Relaxed structures: Sr4Po3S

In Sr4Po3S, every Sr atom was replaced by Ca or Ba. Each began in the structure of Sr4Po3S, and the atoms and the lattice relaxed within its symmetry.

Sr4Po3S (Pm-3m), relaxed in PBEsol+SOC (VASP):
{"group": "Pm-3m", "cell": {"a": 6.61}, "sites": [["Po", "3d", 0, 0, 0.5], ["S", "1b", 0.5, 0.5, 0.5], ["Sr", "1a", 0, 0, 0], ["Sr", "3c", 0, 0.5, 0.5]]}

Sr4Po3S (Pm-3m), relaxed in r2SCAN+D3(BJ)-ATM (our DFT code):
{"group": "Pm-3m", "cell": {"a": 6.651}, "sites": [["Po", "3d", 0, 0, 0.5], ["S", "1b", 0.5, 0.5, 0.5], ["Sr", "1a", 0, 0, 0], ["Sr", "3c", 0, 0.5, 0.5]]}

Ca4Po3S (Pm-3m), relaxed in PBEsol (our DFT code):
{"group": "Pm-3m", "cell": {"a": 6.285}, "sites": [["Ca", "1a", 0, 0, 0], ["Ca", "3c", 0, 0.5, 0.5], ["Po", "3d", 0, 0, 0.5], ["S", "1b", 0.5, 0.5, 0.5]]}

Ca4Po3S (Pm-3m), relaxed in PBEsol+SOC (VASP):
{"group": "Pm-3m", "cell": {"a": 6.293}, "sites": [["Ca", "1a", 0, 0, 0], ["Ca", "3c", 0, 0.5, 0.5], ["Po", "3d", 0, 0, 0.5], ["S", "1b", 0.5, 0.5, 0.5]]}

Ba4Po3S (Pm-3m), relaxed in PBEsol (our DFT code):
{"group": "Pm-3m", "cell": {"a": 6.926}, "sites": [["Ba", "1a", 0, 0, 0], ["Ba", "3c", 0, 0.5, 0.5], ["Po", "3d", 0, 0, 0.5], ["S", "1b", 0.5, 0.5, 0.5]]}

Ba4Po3S (Pm-3m), relaxed in PBEsol+SOC (VASP):
{"group": "Pm-3m", "cell": {"a": 6.929}, "sites": [["Ba", "1a", 0, 0, 0], ["Ba", "3c", 0, 0.5, 0.5], ["Po", "3d", 0, 0, 0.5], ["S", "1b", 0.5, 0.5, 0.5]]}

Ba4Po3S (Pm-3m), relaxed in r2SCAN+D3(BJ)-ATM (our DFT code):
{"group": "Pm-3m", "cell": {"a": 7.005}, "sites": [["Ba", "1a", 0, 0, 0], ["Ba", "3c", 0, 0.5, 0.5], ["Po", "3d", 0, 0, 0.5], ["S", "1b", 0.5, 0.5, 0.5]]}
